Computed properties of Ba2SrV3O9 (P-3m1)

Ba2SrV3O9 was built from BaVO3 (Pm-3m) by replacing 33.3% of the Ba by Sr in an ordered pattern.

Method
r2SCAN: meta-GGA DFT (our DFT code), gave the structure
PBEsol: plane-wave DFT (Quantum ESPRESSO), relaxed for itself

Computing times, on virtual CPUs of a shared AMD EPYC server
Method | k-points | One run
r2SCAN (our DFT code) | 6×6×5 | 1.8 min on 1 CPU
r2SCAN (VASP) | 6×6×5 | not given
PBEsol (Quantum ESPRESSO) | 6×6×5 | not given
r2SCAN+D3(BJ) (our DFT code) | 6×6×5 | 1.8 min on 2 CPUs
SCAN+rVV10 (VASP) | 6×6×5 | not given
HSE06 (VASP) | 4×4×3 | not given
PBEsol+DMFT (w2dynamics) | 8×8×6 | not given
One run is the wall time to compute the 15-atom cell from scratch, at fixed geometry with those k-points, plus any analysis of its bands, orbitals and charges, which differs between methods. DMFT's k-points and times are for primitive cells, which can have fewer atoms, and one run covers its bands and all the iterations of its loop.

A machine-learned potential finds that this structure, once disturbed, distorts and gains at least 18 meV per atom. r2SCAN tends to overstate a metal's moments. r2SCAN often misses the gap of magnetic compounds like this one. The density of states is a broadened average over interpolated bands, and can be 20% or more from the value at the Fermi level itself. The spins were started parallel, and another order may lie lower. A review of the runs doubts the spin moment per atom from PBEsol (Quantum ESPRESSO), as the k-mesh, or the interpolation on it, may be too coarse.

Structure
The crystal is trigonal (P-3m1). Its primitive cell in extended XYZ format, in Å:
15
Lattice="3.9061 0 3.9061 0 3.9061 3.9061 -3.9024 -3.9024 3.9024" pbc="T T T"
O 0 1.953 1.953
O 0.004 1.976 5.836
O 0 -1.972 5.878
O 1.953 0 1.953
O 1.976 0.004 5.836
O -1.972 0 5.878
O -1.972 -1.972 3.906
O 1.953 1.953 3.906
O 1.976 1.976 7.808
V -1.959 -1.959 5.865
V 1.963 1.963 5.849
V -1.951 -1.951 1.951
Sr 0 0 0
Ba -0.001 -0.001 3.907
Ba 0.005 0.005 7.807

Stability
At 0 K, the machine-learned potential MACE-MPA-0 finds it unstable, with imaginary vibration at the zone centre (down to 326i cm⁻¹).

Properties
Formation energy (eV/atom): r2SCAN gives −2.979
Spin moment per atom (μB): r2SCAN gives 0.20, PBEsol gives 0.04
Volume per atom (Å³): r2SCAN gives 11.91
Density of states within 0.4 eV of E_F (states/eV per atom): r2SCAN gives 0.35, PBEsol gives 0.35

It has no band gap in r2SCAN, and the states at the Fermi level are mainly V d. The hybrid HSE06 in our DFT code has no result, as its electronic state failed the program's own checks. Dynamical mean-field theory (PBEsol+DMFT in w2dynamics; U = 5.8 eV and J = 0.64 eV on V d; a static U of 8 eV on O p) describes the paramagnet at 600 K. Such results depend on U and J, and some true Mott insulators stay metals. The paramagnet is a Fermi liquid. It has a mass enhancement of 1.7 and no large unscreened d moment.